Relaxed structures: CoNi3Si8

In CoNi3Si8, every Si atom was replaced by Al, Ge or Sn. Each began in the structure of CoNi3Si8, and the atoms and the lattice relaxed within its symmetry.

CoNi3Ge8 (P4/mmm), held on the lattice of CoNi3Si8, relaxed in LDA (VASP):
{"group": "P4/mmm", "cell": {"a": 3.781, "c": 10.587}, "sites": [["Co", "1b", 0, 0, 0.5], ["Ge", "4i", 0, 0.5, 0.1256], ["Ge", "4i", 0, 0.5, 0.3767], ["Ni", "1a", 0, 0, 0], ["Ni", "2h", 0.5, 0.5, 0.249]]}
